Crystal record: MgScNO (Pmma)

This crystal was modelled from MgLaNO (Pmc21) by replacing La by Sc.

The DFT code relaxed the cell in r2SCAN, with the DFT code's soft PAW datasets, plane waves to 500 eV, Gaussian smearing of 0.02 eV. A copy was also relaxed with the hybrid HSE06, PBEsol and the machine-learned potential MACE-MPA-0.

Computing times, on virtual CPUs of a shared AMD EPYC server
Method | k-points | One run
r2SCAN | 6×4×5 | 26 s on 1 CPU
PBEsol | 6×4×5 | 15 s on 1 CPU
r2SCAN+D3(BJ)-ATM | 6×4×5 | 9.8 s on 1 CPU
DD-r2SCANH | 3×2×3 | 25 s on 1 CPU
HSE06 | 4×3×4 | 30 s on 1 CPU
MACE-MPA-0 | n/a | under 1 s on 1 CPU
One run is the wall time to compute the 8-atom cell from scratch, at fixed geometry with those k-points, plus any analysis of its bands, orbitals and charges, which differs between methods. One run of DD-r2SCANH leaves out the run for its permittivity. Semilocal runs correct the energies, forces and stresses of HSE06 for a coarse k-mesh, and a single run's time leaves them out.

The cell's proportions changed by 23% as it relaxed. The HSE06 k-mesh is coarse, which can put its gap about 0.05 eV off.

The crystal is orthorhombic (Pmma). Its primitive cell in extended XYZ format, in Å:
8
Lattice="3.7282 0 0 0 6.0278 0 0 0 4.3921" pbc="T T T"
N 0 1.034 2.02
N 0 4.994 4.216
O 1.864 2.024 4.216
O 1.864 4.004 2.02
Mg 1.864 1.978 2.02
Mg 1.864 4.05 4.216
Sc 0 1.051 4.216
Sc 0 4.977 2.02

Mg has 2 N at 2.09 and 3 O at 2.03 to 2.20 Å; Sc has 3 N at 2.08 to 2.20 and 2 O at 2.10 Å.

Property | r2SCAN | HSE06 | PBEsol | MACE-MPA-0
Band gap (eV) | 2.40 | 3.31 | 1.93 | n/a
Formation energy (eV/atom) | −2.422 | −2.295 | −2.249 | −2.246
Volume per atom (Å³) | 12.34 | 12.30 | 12.24 | 12.53
Mean static permittivity | 14.6 | n/a | 15.1 | n/a
Bulk modulus (GPa) | n/a | 149 | 141 | 126
Harmonic-mean electron mass (m_e) | 0.742 | n/a | 0.715 | n/a
Harmonic-mean hole mass (m_e) | 0.58 | 0.56 | 0.56 | n/a
Mean electronic permittivity | 4.59 | n/a | 5.04 | n/a
Shear modulus (GPa) | n/a | 69 | 62 | 58
Debye temperature from elasticity (K) | n/a | 652 | 621 | 599

In r2SCAN the gap is indirect; the valence edge is mainly N p; the conduction edge is mainly Sc d.

At 0 K, r2SCAN finds no imaginary vibration at the zone centre.